Relaxed structures from a DFT study of In on As's site in As2Te3 (C2/m)

They can include metastable forms and reference structures, such as a clean host or a free molecule. Learned potentials proposed many of the starting structures, and made any amorphous part.

A periodic cell (19 As, 1 In and 30 Te atoms, charge -2), relaxed in r2SCAN+rVV10:
50
Lattice="-0.8559 0 9.9521 7.3066 -10.0542 0.0239 7.3066 10.0542 0.0239" pbc="T T T"
Te 12.726 0.003 0.345
Te 5.395 -6.016 0.4
Te 5.323 -1.998 0.368
Te 5.324 2.007 0.367
Te 5.391 6.021 0.402
As 10.155 -3.95 1.399
As 10.214 0.004 1.422
As 10.161 3.953 1.404
As 2.792 -2.01 1.518
As 2.793 2.012 1.518
Te 7.409 -3.916 2.663
Te 7.494 0.003 2.675
Te 7.419 3.922 2.67
Te 7.408 -7.967 2.82
Te 7.408 7.966 2.823
Te 3.813 0.005 3.289
Te 3.556 -4.049 3.407
Te 10.954 -1.978 3.393
Te 10.961 1.979 3.397
Te 3.549 4.053 3.408
As 8.342 -5.941 4.184
As 8.449 -1.988 4.198
As 8.455 1.99 4.202
As 8.35 5.948 4.191
In 1.35 0 4.642
As 13.455 0 5.697
As 5.166 2.001 5.75
As 5.341 -6.017 5.808
As 5.164 -1.99 5.751
As 5.349 6.026 5.809
Te 10.152 -3.975 6.541
Te 10.349 0.001 6.51
Te 10.146 3.98 6.546
Te 2.673 -2.053 6.593
Te 2.675 2.063 6.597
Te 6.261 -3.969 7.244
Te 6.202 0.007 7.205
Te 6.268 3.973 7.244
Te 6.462 -7.977 7.316
Te 6.465 7.983 7.323
As 10.862 -1.864 8.41
As 10.857 1.868 8.407
As 3.449 0.004 8.571
As 3.585 -4.08 8.688
As 3.585 4.087 8.684
Te 8.38 -1.971 9.558
Te 8.378 1.977 9.559
Te 8.353 -5.969 9.657
Te 0.963 0.001 9.662
Te 8.351 5.971 9.665

A periodic cell (19 As, 1 In and 30 Te atoms), relaxed in r2SCAN+rVV10:
50
Lattice="-0.8559 0 9.9521 7.3066 -10.0542 0.0239 7.3066 10.0542 0.0239" pbc="T T T"
Te 5.33 -2.025 0.32
Te 5.329 2.027 0.317
Te 5.382 -6.017 0.373
Te 12.757 0.002 0.391
Te 5.383 6.021 0.37
As 10.129 -4.021 1.421
As 10.129 4.023 1.425
As 2.87 -2.006 1.48
As 10.236 0.001 1.476
As 2.869 2.011 1.475
Te 7.488 -3.952 2.765
Te 7.623 0.003 2.762
Te 7.491 3.955 2.767
Te 7.448 -8.047 3.003
Te 7.447 8.048 3.004
Te 4.102 0.002 3.192
Te 3.643 -4.042 3.4
Te 11.045 -2.008 3.38
Te 11.044 2.008 3.382
Te 3.646 4.044 3.398
As 8.457 -5.948 4.282
As 8.579 -2.006 4.271
As 8.579 2.006 4.272
As 8.454 5.95 4.286
In 1.651 0 4.49
As 5.107 -1.997 5.646
As 5.105 2.002 5.642
As 5.242 -6.031 5.77
As 12.521 0.004 5.804
As 5.239 6.037 5.765
Te 10.068 -3.972 6.599
Te 2.593 -2.026 6.565
Te 2.593 2.029 6.566
Te 10.07 3.975 6.599
Te 10.06 0.003 6.672
Te 6.162 0.003 7.079
Te 6.194 -3.945 7.183
Te 6.195 3.952 7.179
Te 6.257 -8.051 7.27
Te 6.258 8.056 7.264
As 3.553 -4.094 8.623
As 10.865 -1.981 8.614
As 3.474 0 8.565
As 10.864 1.986 8.616
As 3.556 4.095 8.619
Te 8.353 -6.022 9.682
Te 8.346 -1.993 9.652
Te 1.017 -0.001 9.66
Te 8.345 1.997 9.651
Te 8.35 6.025 9.686

A periodic cell (19 As, 1 In and 30 Te atoms, charge -1, atomic moments summing to 0.6 μB), relaxed in r2SCAN+rVV10:
50
Lattice="-0.8559 0 9.9521 7.3066 -10.0542 0.0239 7.3066 10.0542 0.0239" pbc="T T T"
Te 5.394 -5.989 0.362
Te 5.321 -2.01 0.368
Te 12.752 0.002 0.391
Te 5.323 2.019 0.368
Te 5.392 5.998 0.363
As 10.157 -4.003 1.394
As 10.217 0.003 1.418
As 10.16 4.005 1.399
As 2.805 -1.986 1.514
As 2.808 1.99 1.517
Te 7.458 -3.919 2.706
Te 7.541 0.003 2.71
Te 7.459 3.926 2.71
Te 7.404 -7.953 2.833
Te 7.405 7.959 2.833
Te 3.806 0.004 3.285
Te 3.602 -4.047 3.38
Te 11.017 -2 3.369
Te 11.018 2.004 3.369
Te 3.603 4.055 3.38
As 8.4 -5.942 4.214
As 8.537 -1.988 4.207
As 8.539 1.992 4.209
As 8.4 5.949 4.216
In 1.246 0.003 4.593
As 5.153 -1.992 5.694
As 5.155 2.001 5.692
As 5.324 -6.014 5.792
As 5.328 6.024 5.793
As 12.865 0.003 5.853
Te 10.141 -3.978 6.571
Te 2.657 -2.03 6.57
Te 10.283 0.002 6.578
Te 2.658 2.04 6.571
Te 10.138 3.986 6.571
Te 6.204 0.005 7.133
Te 6.256 -3.95 7.212
Te 6.259 3.955 7.211
Te 6.368 -7.991 7.342
Te 6.37 7.998 7.344
As 3.546 -4.035 8.607
As 10.913 -1.974 8.558
As 3.484 0.003 8.6
As 10.911 1.977 8.557
As 3.546 4.042 8.606
Te 8.344 -5.995 9.637
Te 8.392 -1.974 9.581
Te 8.389 1.978 9.58
Te 8.341 6 9.643
Te 0.991 0.004 9.656

A periodic cell (19 As, 1 In and 30 Te atoms), relaxed in r2SCAN+rVV10:
50
Lattice="-0.8559 0 9.9521 7.3066 -10.0542 0.0239 7.3066 10.0542 0.0239" pbc="T T T"
Te 5.401 -6.099 0.366
Te 5.452 -2.097 0.417
Te 12.669 -0.012 0.421
Te 5.444 2.075 0.416
Te 5.397 6.072 0.362
As 10.165 -4 1.404
As 2.888 -2.042 1.448
As 10.148 -0.012 1.394
As 2.88 2.015 1.443
As 10.167 3.976 1.405
Te 7.384 -0.012 2.642
Te 7.453 -4.093 2.719
Te 7.455 4.073 2.718
Te 7.542 -8.051 2.801
Te 7.544 8.023 2.801
Te 3.688 -4.076 3.386
Te 10.873 -2.017 3.397
Te 3.701 -0.013 3.401
Te 10.873 1.992 3.4
Te 3.684 4.051 3.38
As 8.377 -2.022 4.156
As 8.374 1.998 4.156
As 8.528 -6.041 4.286
As 1.24 -0.014 4.264
As 8.529 6.014 4.289
As 5.243 -2.089 5.636
As 5.242 2.065 5.64
As 5.34 -6.072 5.777
As 12.653 -0.012 5.797
As 5.325 6.043 5.774
Te 10.153 -4.012 6.619
Te 2.791 -2.071 6.585
Te 10.165 -0.013 6.571
Te 2.789 2.04 6.586
Te 10.166 3.988 6.616
Te 6.257 -0.011 7.04
Te 6.326 -4.021 7.209
Te 6.319 3.995 7.212
Te 6.327 -8.078 7.292
Te 6.324 8.044 7.283
As 3.629 -4.11 8.596
As 10.891 -1.997 8.565
In 3.575 -0.014 8.592
As 10.894 1.973 8.566
As 3.624 4.082 8.596
Te 8.394 -6.055 9.623
Te 8.365 -2.012 9.579
Te 8.366 1.991 9.58
Te 8.399 6.027 9.621
Te 0.917 -0.018 9.78

A periodic cell (19 As, 1 In and 30 Te atoms, charge -1, atomic moments summing to 0.5 μB), relaxed in r2SCAN+rVV10:
50
Lattice="-0.8559 0 9.9521 7.3066 -10.0542 0.0239 7.3066 10.0542 0.0239" pbc="T T T"
Te 5.37 -6.096 0.366
Te 5.446 -2.081 0.418
Te 12.647 -0.012 0.429
Te 5.441 2.056 0.418
Te 5.368 6.07 0.363
As 10.129 -4.026 1.402
As 2.886 -2.031 1.446
As 10.123 -0.011 1.385
As 2.876 1.997 1.436
As 10.128 4.001 1.397
Te 7.432 -4.098 2.73
Te 7.373 -0.014 2.678
Te 7.434 4.077 2.728
Te 7.531 -8.048 2.79
Te 7.531 8.018 2.791
Te 3.671 -4.094 3.354
Te 10.855 -2.017 3.378
Te 3.684 -0.014 3.404
Te 10.851 1.994 3.379
Te 3.67 4.065 3.352
As 8.371 -2.027 4.162
As 1.222 -0.014 4.247
As 8.365 2.004 4.162
As 8.519 -6.041 4.271
As 8.519 6.014 4.273
As 5.314 -2.138 5.709
As 5.311 2.119 5.71
As 5.371 -6.085 5.804
As 12.648 -0.015 5.792
As 5.35 6.052 5.798
Te 10.156 -0.012 6.546
Te 10.162 -4.019 6.613
Te 2.829 -2.085 6.556
Te 2.825 2.057 6.556
Te 10.18 3.992 6.605
Te 6.304 -0.01 7.033
Te 6.33 -8.098 7.28
Te 6.336 -4.061 7.259
Te 6.332 4.041 7.259
Te 6.324 8.059 7.272
As 3.618 -4.106 8.596
As 10.861 -2 8.571
In 3.592 -0.014 8.557
As 10.868 1.974 8.571
As 3.615 4.075 8.601
Te 8.37 -6.069 9.616
Te 8.329 -2.011 9.567
Te 8.331 1.988 9.563
Te 8.372 6.042 9.61
Te 0.922 -0.019 9.763

A periodic cell (39 As, 1 In and 60 Te atoms), relaxed in r2SCAN+rVV10:
100
Lattice="-14.6132 0 -0.0479 -6.4507 10.0542 -9.9761 -6.4507 -10.0542 -9.9761" pbc="T T T"
Te -14.824 0.002 -19.655
As -17.354 0.006 -18.576
Te -12.642 -2.006 -17.064
Te -19.966 0.005 -17.107
Te -12.646 2.011 -17.066
Te -23.723 0.002 -16.671
Te -16.434 -2.005 -16.639
Te -16.429 2.008 -16.641
As -11.57 -4.031 -15.573
As -18.87 -2.002 -15.601
As -18.868 2.013 -15.606
As -11.578 4.04 -15.579
As -11.53 0.005 -15.542
As -22.41 -2.061 -14.516
As -22.405 2.06 -14.515
As -15.097 -4.018 -14.38
As -15.061 -0.003 -14.352
As -15.091 4.011 -14.379
Te -17.545 -4.006 -13.367
Te -10.214 -2.031 -13.405
Te -17.524 0.001 -13.381
Te -10.208 2.032 -13.405
Te -17.539 4.002 -13.367
Te -10.256 -6.029 -13.345
Te -10.252 6.028 -13.344
Te -21.32 0.003 -13.014
Te -14.032 -6.032 -12.879
Te -21.32 -4.031 -12.944
Te -21.316 4.031 -12.944
Te -14.027 6.026 -12.877
Te -14.007 -2.012 -12.838
Te -14.004 2.006 -12.838
As -9.351 -8.048 -11.416
As -16.647 -6.023 -11.422
As -9.307 -4.053 -11.371
As -16.64 -2.006 -11.42
In -9.291 0.002 -11.381
As -16.634 2.004 -11.416
As -9.308 4.055 -11.368
As -16.641 6.018 -11.422
As -9.352 8.04 -11.415
Te -19.188 -6.026 -10.357
Te -19.19 -2.004 -10.366
Te -19.186 2.002 -10.365
Te -19.182 6.019 -10.356
Te -11.885 -8.041 -10.329
Te -11.859 -4.013 -10.322
Te -11.858 4.008 -10.321
Te -11.883 8.039 -10.327
Te -11.963 -0.002 -10.216
Te -15.678 -8.039 -9.699
Te -8.365 -6.054 -9.677
Te -15.679 -4.013 -9.685
Te -15.692 -0.001 -9.66
Te -15.675 4.016 -9.684
Te -8.366 6.058 -9.673
Te -15.674 8.043 -9.699
Te -8.336 -2.099 -9.606
Te -8.334 2.103 -9.602
As -18.221 -8.036 -8.619
As -10.911 -6.045 -8.583
As -18.231 -3.999 -8.625
As -10.915 -2.019 -8.564
As -18.22 0 -8.616
As -10.915 2.02 -8.561
As -18.229 4.001 -8.624
As -10.912 6.052 -8.577
As -18.219 8.042 -8.619
Te -13.502 -6.036 -7.142
Te -6.216 -4.025 -7.122
Te -13.498 -2.021 -7.105
Te -6.237 0.004 -7.099
Te -13.496 2.022 -7.103
Te -6.209 4.029 -7.115
Te -13.503 6.04 -7.134
Te -17.295 -6.012 -6.676
Te -17.315 -2.01 -6.676
Te -17.309 2.007 -6.673
Te -17.287 6.018 -6.672
Te -9.982 -4.038 -6.629
Te -9.969 -0.003 -6.622
Te -9.983 4.039 -6.626
As -12.422 -4.031 -5.601
As -5.146 -2.009 -5.602
As -12.406 0 -5.59
As -5.138 2.015 -5.595
As -12.422 4.035 -5.595
As -15.97 -4.012 -4.442
As -8.673 -2.02 -4.423
As -15.986 -0.005 -4.445
As -8.676 2.01 -4.423
As -15.974 4.007 -4.445
Te -11.114 -2.023 -3.394
Te -3.822 -0.004 -3.385
Te -11.117 2.019 -3.395
Te -14.898 -2.004 -2.926
Te -7.593 -0.002 -2.907
Te -14.899 1.996 -2.93
As -10.191 -0.004 -1.449
Te -12.733 -0.003 -0.367

A periodic cell (19 As, 1 In and 30 Te atoms), relaxed in HSE06:
50
Lattice="-0.8559 0 9.9521 7.3066 -10.0542 0.0239 7.3066 10.0542 0.0239" pbc="T T T"
Te 5.382 -6.092 0.344
Te 5.379 6.068 0.344
Te 5.425 -2.107 0.396
Te 12.65 -0.013 0.405
Te 5.422 2.085 0.394
As 10.183 -3.992 1.411
As 10.157 -0.012 1.392
As 10.185 3.966 1.409
As 2.899 -2.055 1.458
As 2.894 2.028 1.451
Te 7.4 -0.011 2.625
Te 7.477 -4.071 2.701
Te 7.479 4.047 2.701
Te 7.569 -8.042 2.813
Te 7.572 8.013 2.813
Te 3.686 -4.091 3.378
Te 10.867 -2.011 3.391
Te 3.714 -0.014 3.39
Te 10.867 1.983 3.393
Te 3.683 4.064 3.375
As 8.385 -2.007 4.128
As 8.385 1.981 4.127
As 8.546 -6.02 4.272
As 1.266 -0.014 4.253
As 8.549 5.993 4.274
As 5.219 -2.086 5.631
As 5.218 2.061 5.633
As 5.333 -6.065 5.805
As 12.669 -0.013 5.842
As 5.325 6.038 5.801
Te 2.783 2.041 6.549
Te 10.166 -4.008 6.624
Te 2.786 -2.067 6.551
Te 10.193 -0.012 6.588
Te 10.174 3.983 6.626
Te 6.163 -0.013 7.062
Te 6.299 -4.006 7.202
Te 6.292 3.983 7.203
Te 6.32 -8.063 7.309
Te 6.316 8.032 7.305
As 3.612 -4.104 8.596
As 10.884 -1.999 8.57
In 3.52 -0.013 8.592
As 10.889 1.973 8.572
As 3.609 4.079 8.597
Te 8.41 -6.046 9.644
Te 8.388 -2.017 9.601
Te 8.391 1.992 9.6
Te 8.414 6.018 9.641
Te 0.936 -0.016 9.828

A periodic cell (20 As and 30 Te atoms), relaxed in DD-RSH-CAM:
50
Lattice="-0.8559 0 9.9521 7.3066 -10.0542 0.0239 7.3066 10.0542 0.0239" pbc="T T T"
Te 5.396 -2.021 0.296
Te 5.396 2.02 0.299
Te 5.384 -6.051 0.371
Te 5.383 6.051 0.375
Te 12.698 0.001 0.453
As 10.16 -3.97 1.437
As 2.895 -2.051 1.42
As 10.156 0 1.422
As 2.895 2.048 1.421
As 10.162 3.968 1.431
Te 7.401 0.001 2.595
Te 7.479 -4.064 2.717
Te 7.479 4.062 2.716
Te 7.608 -8.064 2.887
Te 7.608 8.06 2.887
Te 3.735 -4.082 3.377
Te 10.851 -1.976 3.422
Te 3.824 -0.002 3.394
Te 10.854 1.974 3.419
Te 3.734 4.079 3.379
As 8.351 -1.99 4.149
As 8.354 1.99 4.149
As 8.584 -6.023 4.286
As 8.585 6.017 4.284
As 1.393 -0.003 4.352
As 5.1 -2.011 5.667
As 5.1 2.016 5.669
As 5.324 -6.048 5.802
As 5.326 6.048 5.805
As 12.762 -0.002 5.9
Te 10.152 -3.964 6.627
Te 2.663 -2.044 6.599
Te 10.254 -0.001 6.588
Te 2.662 2.045 6.6
Te 10.151 3.962 6.624
Te 6.144 0.001 7.103
Te 6.223 -3.974 7.199
Te 6.225 3.973 7.203
Te 6.345 -8.015 7.379
Te 6.346 8.013 7.382
As 3.582 -4.077 8.57
As 10.918 -1.981 8.603
As 3.554 0 8.579
As 10.919 1.979 8.6
As 3.582 4.079 8.576
Te 8.38 -2.001 9.59
Te 8.381 1.996 9.589
Te 8.375 -6.018 9.678
Te 1.061 -0.001 9.712
Te 8.376 6.016 9.675

A periodic cell (19 As, 1 In and 30 Te atoms), relaxed in HSE06:
50
Lattice="-0.8559 0 9.9521 7.3066 -10.0542 0.0239 7.3066 10.0542 0.0239" pbc="T T T"
Te 5.392 -6.098 0.35
Te 5.398 -2.099 0.337
Te 5.397 2.074 0.34
Te 12.674 -0.01 0.445
Te 5.391 6.074 0.355
As 10.165 -3.934 1.411
As 10.163 -0.012 1.384
As 10.167 3.91 1.405
As 2.876 -2.104 1.458
As 2.877 2.077 1.455
Te 7.384 -0.011 2.561
Te 7.494 -4.06 2.692
Te 7.495 4.034 2.694
Te 7.626 -8.038 2.914
Te 7.629 8.01 2.913
Te 3.724 -4.122 3.363
Te 10.84 -1.981 3.395
Te 3.81 -0.014 3.373
Te 10.845 1.954 3.39
Te 3.722 4.095 3.365
As 8.344 -1.983 4.103
As 8.349 1.957 4.104
As 8.604 -5.999 4.313
As 8.605 5.968 4.313
As 1.404 -0.014 4.355
As 5.067 -2.069 5.542
As 5.067 2.047 5.542
As 5.364 -6.086 5.819
As 5.368 6.062 5.823
As 12.824 -0.015 5.916
Te 2.647 -2.103 6.511
Te 2.644 2.077 6.51
Te 10.199 -3.959 6.613
Te 10.323 -0.015 6.564
Te 10.196 3.932 6.611
Te 5.977 -0.011 7.021
Te 6.247 -3.966 7.133
Te 6.247 3.939 7.134
Te 6.383 -8.037 7.395
Te 6.387 8.01 7.398
As 3.624 -4.147 8.617
As 10.927 -1.98 8.579
In 3.408 -0.013 8.565
As 10.928 1.952 8.575
As 3.623 4.127 8.621
Te 8.407 -2.006 9.56
Te 8.407 1.977 9.56
Te 8.41 -6.016 9.665
Te 8.41 5.988 9.663
Te 0.873 -0.013 9.884

A periodic cell (19 As, 1 In and 30 Te atoms), relaxed in DD-RSH-CAM:
50
Lattice="-0.8559 0 9.9521 7.3066 -10.0542 0.0239 7.3066 10.0542 0.0239" pbc="T T T"
Te 5.42 -2.101 0.345
Te 5.42 2.076 0.349
Te 5.406 -6.102 0.354
Te 5.405 6.078 0.359
Te 12.688 -0.01 0.459
As 10.154 -3.936 1.407
As 10.147 -0.012 1.393
As 10.156 3.91 1.402
As 2.871 -2.105 1.473
As 2.872 2.078 1.471
Te 7.364 -0.011 2.547
Te 7.482 -4.073 2.687
Te 7.482 4.046 2.689
Te 7.63 -8.044 2.926
Te 7.632 8.016 2.925
Te 3.744 -4.127 3.363
Te 10.845 -1.984 3.412
Te 3.843 -0.015 3.372
Te 10.85 1.956 3.408
Te 3.742 4.1 3.363
As 8.332 -1.987 4.102
As 8.337 1.962 4.102
As 8.615 -6 4.333
As 8.616 5.969 4.334
As 1.426 -0.014 4.38
As 5.045 -2.068 5.516
As 5.045 2.047 5.518
As 5.371 -6.078 5.816
As 5.374 6.053 5.819
As 12.837 -0.015 5.913
Te 2.614 -2.106 6.514
Te 10.317 -0.015 6.54
Te 2.612 2.081 6.513
Te 10.189 -3.958 6.606
Te 10.188 3.932 6.602
Te 5.981 -0.011 6.997
Te 6.245 -3.946 7.136
Te 6.245 3.921 7.138
Te 6.402 -8.031 7.403
Te 6.405 8.003 7.404
As 3.63 -4.148 8.602
As 10.941 -1.974 8.575
In 3.417 -0.012 8.573
As 10.941 1.945 8.57
As 3.629 4.127 8.607
Te 8.393 -2 9.549
Te 8.392 1.97 9.549
Te 8.392 -6.016 9.658
Te 8.393 5.989 9.654
Te 0.854 -0.014 9.883
